Relaxed structures: Y3AgPd2Si2Ge

A uniaxial stress strained Y3AgPd2Si2Ge along [100]. Positive strain is tensile. Indices refer to the conventional cell of the ordered crystal (Amm2). On the hexagonal axes of the simpler crystal in which Pd and Ag aren't told apart, [100] is of the type <0001>. The atoms and the rest of the lattice relaxed, so that the only stress is the imposed one.

Y3AgPd2Si2Ge (Amm2), +1% uniaxial strain along [100], relaxed in r2SCAN (VASP):
{"group": "Amm2", "cell": {"a": 4.19, "b": 11.871, "c": 7.017}, "sites": [["Ag", "2b", 0.5, 0, 0.2483], ["Ge", "2a", 0, 0, 0.9881], ["Pd", "4e", 0.5, 0.1261, 0.8706], ["Si", "4e", 0.5, 0.1724, 0.5051], ["Y", "2a", 0, 0, 0.5815], ["Y", "4d", 0, 0.2104, 0.2153]]}

Y3AgPd2Si2Ge (Amm2), +1% uniaxial strain along [100], relaxed in PBEsol (VASP):
{"group": "Amm2", "cell": {"a": 4.176, "b": 11.714, "c": 6.907}, "sites": [["Ag", "2b", 0.5, 0, 0.2467], ["Ge", "2a", 0, 0, 0.9879], ["Pd", "4e", 0.5, 0.1255, 0.8719], ["Si", "4e", 0.5, 0.1719, 0.5057], ["Y", "2a", 0, 0, 0.5797], ["Y", "4d", 0, 0.2107, 0.2153]]}

Y3AgPd2Si2Ge (Amm2), +2% uniaxial strain along [100], relaxed in r2SCAN (VASP):
{"group": "Amm2", "cell": {"a": 4.232, "b": 11.833, "c": 6.983}, "sites": [["Ag", "2b", 0.5, 0, 0.2472], ["Ge", "2a", 0, 0, 0.9883], ["Pd", "4e", 0.5, 0.126, 0.8707], ["Si", "4e", 0.5, 0.1724, 0.5054], ["Y", "2a", 0, 0, 0.5806], ["Y", "4d", 0, 0.2109, 0.2158]]}

Y3AgPd2Si2Ge (Amm2), +2% uniaxial strain along [100], relaxed in PBEsol (VASP):
{"group": "Amm2", "cell": {"a": 4.217, "b": 11.675, "c": 6.876}, "sites": [["Ag", "2b", 0.5, 0, 0.2458], ["Ge", "2a", 0, 0, 0.9879], ["Pd", "4e", 0.5, 0.1254, 0.8722], ["Si", "4e", 0.5, 0.1719, 0.5059], ["Y", "2a", 0, 0, 0.5788], ["Y", "4d", 0, 0.2112, 0.2157]]}

Y3AgPd2Si2Ge (Amm2), +3% uniaxial strain along [100], relaxed in r2SCAN (VASP):
{"group": "Amm2", "cell": {"a": 4.273, "b": 11.797, "c": 6.951}, "sites": [["Ag", "2b", 0.5, 0, 0.2462], ["Ge", "2a", 0, 0, 0.9885], ["Pd", "4e", 0.5, 0.126, 0.8709], ["Si", "4e", 0.5, 0.1723, 0.5057], ["Y", "2a", 0, 0, 0.5797], ["Y", "4d", 0, 0.2114, 0.2161]]}

Y3AgPd2Si2Ge (Amm2), +3% uniaxial strain along [100], relaxed in PBEsol (VASP):
{"group": "Amm2", "cell": {"a": 4.258, "b": 11.639, "c": 6.847}, "sites": [["Ag", "2b", 0.5, 0, 0.245], ["Ge", "2a", 0, 0, 0.9879], ["Pd", "4e", 0.5, 0.1253, 0.8725], ["Si", "4e", 0.5, 0.1718, 0.5062], ["Y", "2a", 0, 0, 0.5778], ["Y", "4d", 0, 0.2116, 0.216]]}

Y3AgPd2Si2Ge (Amm2), +3% uniaxial strain along [100], other dimensions held, relaxed in r2SCAN (VASP):
{"group": "Amm2", "cell": {"a": 4.273, "b": 11.909, "c": 7.052}, "sites": [["Ag", "2b", 0.5, 0, 0.2473], ["Ge", "2a", 0, 0, 0.9875], ["Pd", "4e", 0.5, 0.1264, 0.8701], ["Si", "4e", 0.5, 0.1729, 0.5056], ["Y", "2a", 0, 0, 0.5813], ["Y", "4d", 0, 0.2109, 0.2162]]}

Y3AgPd2Si2Ge (Amm2), +3% uniaxial strain along [100], other dimensions held, relaxed in PBEsol (VASP):
{"group": "Amm2", "cell": {"a": 4.258, "b": 11.755, "c": 6.94}, "sites": [["Ag", "2b", 0.5, 0, 0.2457], ["Ge", "2a", 0, 0, 0.9874], ["Pd", "4e", 0.5, 0.1257, 0.8716], ["Si", "4e", 0.5, 0.1722, 0.5062], ["Y", "2a", 0, 0, 0.5792], ["Y", "4d", 0, 0.2111, 0.216]]}
